Crystal record: Te2V2O9 (Fdd2)

The starting structure is Materials Project mp-556295.

VASP relaxed the atoms and the lattice in PBE+U, with PBE PAW potentials (O, V_pv, Te), a 520 eV cutoff, Gaussian smearing of 0.05 eV, U = 3.25 eV on V d and 5×5×5 k-points along the computed cell's own vectors. r2SCAN was run once at that geometry, with no U, from the same starting spins. The spins are collinear and spin–orbit coupling is left out, so no moment has an orbital part. An atom's moment is the part within a sphere round it, so the atoms' moments needn't add up to the cell's.

Computing times, on virtual CPUs of a shared Intel Xeon server
Method | k-points | Work | Runs | Total CPU time
PBE+U (VASP) | 5×5×5 | 1 cell of 26 atoms, relaxed | 4 | 3.4 h
r2SCAN (VASP) | 5×5×5 | 1 cell of 26 atoms, fixed geometry | 1 | 1.7 h
A total includes any relaxation, mostly from another method's geometry, and further runs for band edges, spin states, other properties or references, whose cells and meshes can differ.

The PBE+U formation energy is against the pure elements, each relaxed by the same method but with no U on V. It includes the fitted corrections of Wang et al. (2021) that the Materials Project uses: −0.687 eV for each O and −1.700 eV for each V. In a test on known compounds, such values lay typically 0.05 eV per atom from measured enthalpies, and over 0.18 in one case of ten. It doesn't show whether the crystal is stable against other compounds.

The crystal is orthorhombic (Fdd2). Its 26-atom cell in extended XYZ format, in Å:
26
Lattice="-3.4888 0 -3.6222 3.4888 0 -3.6222 -3.4888 -14.4892 0" pbc="T T T"
O -1.694 -12.864 -1.882
O -3.438 -8.87 -3.693
O -0.051 -5.619 -3.693
O -1.744 -7.245 -1.34
O -1.627 -4.447 -1.855
O -1.795 -1.625 -1.882
O -2.706 -5.841 -4.758
O -3.176 -3.135 -4.501
O -2.527 -13.085 -6.569
O -3.606 -11.692 -3.666
O -2.057 -10.38 -6.312
O -1.862 -10.042 -1.855
O 0 0 -3.152
O -0.961 -1.404 -6.569
O 0.117 -2.797 -3.666
O -0.783 -8.649 -4.758
O -0.313 -11.354 -4.501
O -1.432 -4.109 -6.312
V -3.905 -9.883 -2.153
V -5.65 -11.85 -3.964
V 2.161 -2.639 -3.964
V 0.417 -4.606 -2.153
Te -1.211 -1.441 -3.676
Te -0.533 -8.686 -1.865
Te -2.278 -13.048 -3.676
Te -2.955 -5.804 -1.865

Spin moments in μB, in the same order of atoms:
PBE+U: 0.00 0.00 0.00 0.00 0.00 0.00 0.00 0.00 0.00 0.00 0.00 0.00 0.00 0.00 0.00 0.00 0.00 0.00 0.00 0.00 0.00 0.00 0.00 0.00 0.00 0.00
r2SCAN: 0.00 0.00 0.00 0.00 0.00 0.00 0.00 0.00 0.00 0.00 0.00 0.00 0.00 0.00 0.00 0.00 0.00 0.00 0.00 0.00 0.00 0.00 0.00 0.00 0.00 0.00

Net spin moment of the 26-atom cell: PBE+U gives 0.00 μB, r2SCAN gives 0.00 μB
Formation energy: PBE+U gives −1.915 eV/atom
Volume: PBE+U gives 14.08 Å³ per atom

In PBE+U the state given has no atom with a moment of 0.1 μB or more, and a gap at the computed k-points. Its spins started with sizes of 3 μB on V. The crystal was first relaxed from a start with parallel spins, and two other patterns of signs were then tried at that geometry. Both ended with much the same moments as the first. An order that wasn't tried may lie lower. The relaxation kept the symmetry of the atoms and their starting spins. Any distortions of under 0.02 Å were then averaged out.

The measured lattice constant a is 6.794 Å (Crystallography Open Database entry 1525851, 1973), while PBE+U gives 6.978 Å. The measured lattice constant b is 28.01 Å (Crystallography Open Database entry 1525851, 1973), while PBE+U gives 28.978 Å. The measured lattice constant c is 7.218 Å (Crystallography Open Database entry 1525851, 1973), while PBE+U gives 7.244 Å.